Relaxed structures: SrCuO2

In SrCuO2, one Cu atom in 8 was replaced by Al, Mn or Sb. All runs used one cell of 32 atoms, in which the atoms and the lattice relaxed.

Al substituting for Cu in SrCuO2 (Cmcm), 1 in 8, relaxed in r2SCAN:
32
Lattice="0 0 7.968 7.1507 -0.0026 -3.984 1.7848 8.0462 -3.984" pbc="T T T"
Sr 7.16 2.664 -4.98
O 7.164 5.159 -4.98
Cu 7.166 7.05 -4.98
Cu 5.355 0.98 -2.986
O 5.355 2.871 -2.983
Sr 5.37 5.334 -3.046
O 7.148 7.143 -2.991
O 3.587 7.177 -2.767
O 1.806 0.863 -0.996
O 5.378 0.885 -0.996
Sr 3.571 2.7 -0.996
Sr 7.137 2.691 -0.996
O 7.13 5.16 -0.996
O 3.569 5.295 -0.996
Cu 7.125 7.048 -0.996
Al 3.578 7.118 -0.996
O 3.587 7.177 0.775
Cu 1.793 0.997 0.984
Cu 5.355 0.98 0.994
O 1.788 2.884 0.97
O 5.355 2.871 0.991
Sr 1.78 5.342 1.047
O 7.148 7.143 0.999
Sr 5.37 5.334 1.054
O 1.773 0.898 2.988
O 5.334 0.88 2.988
Sr 3.574 2.682 2.988
O 3.571 5.13 2.988
Cu 3.58 7.018 2.988
Sr 1.78 5.342 4.929
Cu 1.793 0.997 4.992
O 1.788 2.884 5.006

Al substituting for Cu in SrCuO2 (Cmcm), 1 in 8, relaxed in PBEsol:
32
Lattice="0 0 7.9307 7.105 -0.0023 -3.9654 1.7737 7.9969 -3.9654" pbc="T T T"
Sr 7.115 2.648 -4.957
O 7.119 5.116 -4.957
Cu 7.125 6.999 -4.957
Cu 5.321 0.98 -2.972
O 5.322 2.864 -2.97
Sr 5.337 5.299 -3.033
O 7.101 7.097 -2.976
O 3.561 7.133 -2.772
O 1.794 0.857 -0.991
O 5.346 0.88 -0.991
Sr 3.549 2.682 -0.991
Sr 7.091 2.676 -0.991
O 7.084 5.118 -0.991
O 3.55 5.246 -0.991
Cu 7.073 6.998 -0.991
Al 3.556 7.07 -0.991
O 3.561 7.133 0.79
Cu 1.782 1.001 0.98
Cu 5.321 0.98 0.99
O 1.777 2.879 0.963
O 5.322 2.864 0.987
Sr 1.767 5.307 1.043
O 7.101 7.097 0.994
Sr 5.337 5.299 1.05
O 1.764 0.902 2.974
O 5.299 0.875 2.974
Sr 3.552 2.667 2.974
O 3.549 5.09 2.974
Cu 3.558 6.968 2.974
Sr 1.767 5.307 4.905
Cu 1.782 1.001 4.968
O 1.777 2.879 4.985

Mn substituting for Cu in SrCuO2 (Cmcm), 1 in 8, spin-polarized, relaxed in r2SCAN:
32
Lattice="0 0 7.9256 7.1539 -0.001 -3.9628 1.7874 8.0992 -3.9628" pbc="T T T"
Sr 7.163 2.69 -4.954
O 7.164 5.2 -4.954
Cu 7.164 7.099 -4.954
Cu 5.361 0.99 -2.973
O 5.365 2.891 -2.97
Sr 5.376 5.353 -3.02
O 7.145 7.196 -2.968
O 3.58 7.21 -2.868
O 1.799 0.894 -0.991
O 5.382 0.887 -0.991
Sr 3.576 2.701 -0.991
Sr 7.143 2.71 -0.991
O 7.137 5.201 -0.991
O 3.584 5.259 -0.991
Mn 3.589 7.147 -0.991
Cu 7.124 7.101 -0.991
O 3.58 7.21 0.886
Cu 1.791 1.016 0.969
Cu 5.361 0.99 0.991
O 1.789 2.918 0.975
O 5.365 2.891 0.988
Sr 1.776 5.365 1.033
Sr 5.376 5.353 1.038
O 7.145 7.196 0.987
O 1.783 0.938 2.972
O 5.342 0.889 2.972
Sr 3.578 2.707 2.972
O 3.579 5.181 2.972
Cu 3.585 7.089 2.972
Sr 1.776 5.365 4.911
Cu 1.791 1.016 4.975
O 1.789 2.918 4.97

Mn substituting for Cu in SrCuO2 (Cmcm), 1 in 8, spin-polarized, relaxed in PBEsol:
32
Lattice="0 0 7.9055 7.1139 -0.0007 -3.9527 1.7777 8.021 -3.9527" pbc="T T T"
Sr 7.119 2.664 -4.941
O 7.129 5.132 -4.941
Cu 7.144 7.022 -4.941
Cu 5.332 0.985 -2.965
O 5.333 2.875 -2.962
Sr 5.352 5.315 -3.014
O 7.11 7.122 -2.966
O 3.557 7.152 -2.844
O 1.791 0.879 -0.988
O 5.354 0.882 -0.988
Sr 3.56 2.675 -0.988
Sr 7.097 2.686 -0.988
O 7.094 5.135 -0.988
O 3.562 5.201 -0.988
Cu 7.073 7.022 -0.988
Mn 3.563 7.063 -0.988
O 3.557 7.152 0.867
Cu 1.781 1.011 0.972
Cu 5.332 0.985 0.988
O 1.78 2.892 0.969
O 5.333 2.875 0.986
Sr 1.761 5.322 1.032
Sr 5.352 5.315 1.038
O 7.11 7.122 0.989
O 1.772 0.932 2.965
O 5.31 0.879 2.965
Sr 3.563 2.682 2.965
O 3.558 5.119 2.965
Cu 3.563 7.005 2.965
Sr 1.761 5.322 4.897
Cu 1.781 1.011 4.958
O 1.78 2.892 4.961

Sb substituting for Cu in SrCuO2 (Cmcm), 1 in 8, relaxed in r2SCAN:
32
Lattice="0 0 7.948 7.2582 -0.0849 -3.974 1.7199 8.1134 -3.974" pbc="T T T"
O 7.201 5.13 -4.967
Cu 7.169 7.051 -4.967
Sr 5.459 5.24 -3.089
Cu 5.418 0.908 -2.985
O 5.398 2.81 -2.988
O 7.171 7.129 -3.005
O 3.341 7.278 -2.814
O 1.747 0.846 -0.993
O 5.405 0.83 -0.993
Sr 3.57 2.644 -0.994
Sr 7.189 2.656 -0.993
O 7.256 5.105 -0.994
O 3.544 5.176 -0.994
Cu 7.163 7.023 -0.993
Sb 4.174 7.172 -0.993
O 3.341 7.278 0.827
O 1.752 2.926 0.943
Cu 5.418 0.908 0.998
Cu 1.677 1.048 0.966
O 5.398 2.81 1.001
Sr 1.738 5.4 1.004
O 7.171 7.129 1.018
Sr 5.459 5.24 1.102
O 5.42 0.832 2.98
O 1.752 1.012 2.98
Sr 7.234 2.604 2.98
Sr 3.608 2.697 2.98
O 3.69 5.154 2.98
Cu 3.62 7.048 2.98
Cu 1.677 1.048 4.995
O 1.752 2.926 5.018
Sr 1.738 5.4 4.957

Sb substituting for Cu in SrCuO2 (Cmcm), 1 in 8, relaxed in PBEsol:
32
Lattice="0 0 7.9164 7.197 -0.1005 -3.9582 1.6874 8.0599 -3.9582" pbc="T T T"
O 7.13 5.073 -4.948
Cu 7.09 6.986 -4.948
Sr 5.405 5.189 -3.085
Cu 5.358 0.898 -2.973
O 5.33 2.791 -2.976
O 7.1 7.07 -2.996
O 3.371 7.219 -2.867
O 1.725 0.848 -0.99
O 5.345 0.815 -0.99
Sr 3.528 2.623 -0.99
Sr 7.118 2.626 -0.99
O 7.184 5.048 -0.99
O 3.484 5.134 -0.99
Cu 7.072 6.955 -0.99
Sb 4.163 7.113 -0.99
O 3.371 7.219 0.888
Cu 5.358 0.898 0.993
Cu 1.662 1.045 0.963
O 5.33 2.791 0.997
O 1.716 2.92 0.953
Sr 1.717 5.369 1
O 7.1 7.07 1.017
Sr 5.405 5.189 1.106
O 5.35 0.816 2.969
O 1.706 0.977 2.969
Sr 7.162 2.571 2.969
Sr 3.556 2.671 2.969
O 3.647 5.101 2.969
Cu 3.574 6.992 2.969
Sr 1.717 5.369 4.937
Cu 1.662 1.045 4.974
O 1.716 2.92 4.984
